Computed properties of V2Se5 (Pmmn)

This crystal was modelled from Ta2O5 (I4/mmm) by replacing Ta by V, then replacing O by Se, then relaxing it anew from a structure of space group Pmmn.

The geometry is from PBEsol (VASP, 500 eV cutoff) under symmetry constraints. Single-point runs followed with LAK (VASP).

Computing times, on virtual CPUs of a shared server
Method | k-points | One run
PBEsol (VASP) | 7×2×7 | 4.5 min on 12 CPUs
LAK (VASP) | 7×2×7 | 32 min on 16 CPUs
One run is the wall time to compute the 14-atom cell from scratch, at fixed geometry with those k-points, plus any analysis of its bands, orbitals and charges, which differs between methods.

A machine-learned potential finds that this structure, once disturbed, distorts and gains at least 134 meV per atom. The relaxed crystal lies within 0.1 Å of the higher symmetry Cmmm. In a test of crystals so near a higher symmetry, about one in twenty had stopped over 1 meV per atom short of its minimum. The density of states is a broadened average over interpolated bands, and can be 20% or more from the value at the Fermi level itself. The spins were started parallel, and another order may lie lower.

The crystal is orthorhombic (Pmmn). Its primitive cell in POSCAR format:
V2Se5
1.0
4.8237 0 0
0 15.255 0
0 0 4.7168
Se V
10 4
Direct
0.5 0.1838 0.0003
0 0.3162 0.9997
0 0.6838 0.9997
0.5 0.8162 0.0003
0 0.8395 0.501
0.5 0.6605 0.499
0.5 0.3395 0.499
0.5 0.5 0.999
0 0 0.001
0 0.1605 0.501
0 0.151 0.0017
0.5 0.349 0.9983
0.5 0.651 0.9983
0 0.849 0.0017

In PBEsol another structure, of space group Pbam, lies 46 meV/atom lower.

Property | Method and value
Formation energy (eV/atom) | PBEsol gives −0.275
Spin moment per atom (μB) | PBEsol gives 0.12, LAK gives 0.05
Volume per atom (Å³) | PBEsol gives 24.79
Density of states within 0.4 eV of E_F (states/eV per atom) | PBEsol gives 0.71, LAK gives 0.50

It has no band gap in PBEsol, and the states at the Fermi level are mainly Se p and V d. The machine-learned potential PET-OMat-S has no result, as its cell changes shape by over a third as it relaxes.